Relaxed structures: ZrSn2SSe5

In ZrSn2SSe5, every Sn atom was replaced by Ti, Hf or W. Each began in the structure of ZrSn2SSe5, and the atoms and the lattice relaxed within its symmetry.

ZrTi2SSe5 (P3m1), relaxed in r2SCAN+rVV10:
{"group": "P3m1", "cell": {"a": 3.612, "c": 18.165}, "sites": [["S", "1b", "1/3", "2/3", 0.7524], ["Se", "1b", "1/3", "2/3", 0.0823], ["Se", "1b", "1/3", "2/3", 0.4136], ["Se", "1c", "2/3", "1/3", 0.249], ["Se", "1c", "2/3", "1/3", 0.5808], ["Se", "1c", "2/3", "1/3", 0.9178], ["Ti", "1a", 0, 0, 0.0001], ["Ti", "1a", 0, 0, 0.3313], ["Zr", "1a", 0, 0, 0.6727]]}

ZrTi2SSe5 (P3m1), relaxed in rVV10:
{"group": "P3m1", "cell": {"a": 3.646, "c": 18.128}, "sites": [["S", "1b", "1/3", "2/3", 0.7538], ["Se", "1b", "1/3", "2/3", 0.084], ["Se", "1b", "1/3", "2/3", 0.4154], ["Se", "1c", "2/3", "1/3", 0.2473], ["Se", "1c", "2/3", "1/3", 0.5793], ["Se", "1c", "2/3", "1/3", 0.9159], ["Ti", "1a", 0, 0, 0.3314], ["Ti", "1a", 0, 0, 0.9999], ["Zr", "1a", 0, 0, 0.6732]]}

ZrHf2SSe5 (P3m1), relaxed in r2SCAN+rVV10:
{"group": "P3m1", "cell": {"a": 3.745, "c": 18.453}, "sites": [["Hf", "1a", 0, 0, 0.3342], ["Hf", "1a", 0, 0, 0.9972], ["S", "1b", "1/3", "2/3", 0.7478], ["Se", "1b", "1/3", "2/3", 0.0818], ["Se", "1b", "1/3", "2/3", 0.4188], ["Se", "1c", "2/3", "1/3", 0.2495], ["Se", "1c", "2/3", "1/3", 0.5854], ["Se", "1c", "2/3", "1/3", 0.9125], ["Zr", "1a", 0, 0, 0.6728]]}

ZrHf2SSe5 (P3m1), relaxed in rVV10:
{"group": "P3m1", "cell": {"a": 3.784, "c": 18.406}, "sites": [["Hf", "1a", 0, 0, 0.3343], ["Hf", "1a", 0, 0, 0.9969], ["S", "1b", "1/3", "2/3", 0.7489], ["Se", "1b", "1/3", "2/3", 0.0834], ["Se", "1b", "1/3", "2/3", 0.4208], ["Se", "1c", "2/3", "1/3", 0.2477], ["Se", "1c", "2/3", "1/3", 0.5841], ["Se", "1c", "2/3", "1/3", 0.9104], ["Zr", "1a", 0, 0, 0.6734]]}

ZrW2SSe5 (P3m1), unstable to distortion according to a learned potential, relaxed in rVV10:
{"group": "P3m1", "cell": {"a": 3.529, "c": 18.562}, "sites": [["S", "1b", "1/3", "2/3", 0.7557], ["Se", "1b", "1/3", "2/3", 0.085], ["Se", "1b", "1/3", "2/3", 0.4207], ["Se", "1c", "2/3", "1/3", 0.2457], ["Se", "1c", "2/3", "1/3", 0.5788], ["Se", "1c", "2/3", "1/3", 0.9101], ["W", "1a", 0, 0, 0.3332], ["W", "1a", 0, 0, 0.9975], ["Zr", "1a", 0, 0, 0.6733]]}

ZrTi2SSe5 (P3m1), held on the lattice of ZrSn2SSe5, relaxed in r2SCAN+rVV10:
{"group": "P3m1", "cell": {"a": 3.793, "c": 18.526}, "sites": [["S", "1b", "1/3", "2/3", 0.7458], ["Se", "1b", "1/3", "2/3", 0.0783], ["Se", "1b", "1/3", "2/3", 0.4075], ["Se", "1c", "2/3", "1/3", 0.2537], ["Se", "1c", "2/3", "1/3", 0.5859], ["Se", "1c", "2/3", "1/3", 0.9245], ["Ti", "1a", 0, 0, 0.0014], ["Ti", "1a", 0, 0, 0.3307], ["Zr", "1a", 0, 0, 0.6722]]}

ZrTi2SSe5 (P3m1), held on the lattice of ZrSn2SSe5, relaxed in rVV10:
{"group": "P3m1", "cell": {"a": 3.867, "c": 18.283}, "sites": [["S", "1b", "1/3", "2/3", 0.7467], ["Se", "1b", "1/3", "2/3", 0.0804], ["Se", "1b", "1/3", "2/3", 0.409], ["Se", "1c", "2/3", "1/3", 0.2517], ["Se", "1c", "2/3", "1/3", 0.584], ["Se", "1c", "2/3", "1/3", 0.9231], ["Ti", "1a", 0, 0, 0.0017], ["Ti", "1a", 0, 0, 0.3305], ["Zr", "1a", 0, 0, 0.6727]]}
